Computed properties of V2Ir3In (P4/mmm)

This crystal was modelled from V2Ir3Al (P4/mmm) by replacing Al by In.

r2SCAN: meta-GGA DFT (our DFT code), gave the structure
HSE06: hybrid DFT (our DFT code), relaxed for itself
PBEsol: plane-wave DFT (our DFT code), relaxed for itself

Computing times, on virtual CPUs of a shared AMD EPYC server
Method | k-points | One run
r2SCAN (our DFT code) | 13×13×3 | 36 s on 1 CPU
r2SCAN (VASP) | 13×13×3 | not given
PBEsol (our DFT code) | 13×13×3 | 25 s on 1 CPU
r2SCAN+SOC (our DFT code) | 13×13×3 | 65 s on 1 CPU
HSE06 (our DFT code) | 11×11×3 | 35 s on 4 CPUs
RPA@r2SCAN (VASP) | n/a | not given
PBEsol+DMFT (w2dynamics) | 16×16×4 | not given
One run is the wall time to compute the 6-atom cell from scratch, at fixed geometry with those k-points, plus any analysis of its bands, orbitals and charges, which differs between methods. The RPA's time for a cell covers about twenty starts of its program, on the primitive cell and several k-meshes, which count as one run. DMFT's k-points and times are for primitive cells, which can have fewer atoms, and one run covers its bands and all the iterations of its loop.

HSE06 tends to make a metal's bands too wide and its moments too large, so a GGA is often nearer to measurement. The density of states is a broadened average over interpolated bands, and can be 20% or more from the value at the Fermi level itself.

Property | r2SCAN | HSE06 | PBEsol
Formation energy (eV/atom) | −0.430 | −0.465 | −0.366
Volume per atom (Å³) | 14.69 | 14.51 | 14.48
Bulk modulus (GPa) | n/a | n/a | 249
Density of states at E_F (states/eV per atom) | 0.94 | 0.78 | 0.94
Shear modulus (GPa) | n/a | n/a | 106
Debye temperature from elasticity (K) | n/a | n/a | 361

It has no band gap in r2SCAN, and the states at the Fermi level are mainly V d and Ir d. It has none in HSE06 either. VdW-DF2 in the program VASP disagrees on the volume per atom, giving 16.28 Å³. Dynamical mean-field theory (PBEsol+DMFT in w2dynamics; U = 4.9 eV and J = 0.64 eV on V d) describes the paramagnet at 600 K. Such results depend on U and J. The paramagnet is a Fermi liquid. It has a mass enhancement of 1.3 and no large unscreened d moment.

At 0 K, r2SCAN finds no imaginary vibration at the zone centre. The RPA's numerical error is about 5 meV per atom in a crystal with a clear gap and 15 in one without, or at times three times that, so it doesn't resolve smaller differences. In RPA@r2SCAN (VASP), at the r2SCAN geometry, this crystal's formation energy from the elements is −0.436 eV/atom.

data_V2Ir3In
_symmetry_space_group_name_H-M 'P4/mmm'
_symmetry_Int_Tables_number 123
_cell_length_a 2.831
_cell_length_b 2.831
_cell_length_c 10.994
_cell_angle_alpha 90
_cell_angle_beta 90
_cell_angle_gamma 90
loop_
_atom_site_label
_atom_site_fract_x
_atom_site_fract_y
_atom_site_fract_z
In1 0 0 0.5
V1 0 0 0.1613
Ir1 0.5 0.5 0
Ir2 0.5 0.5 0.3105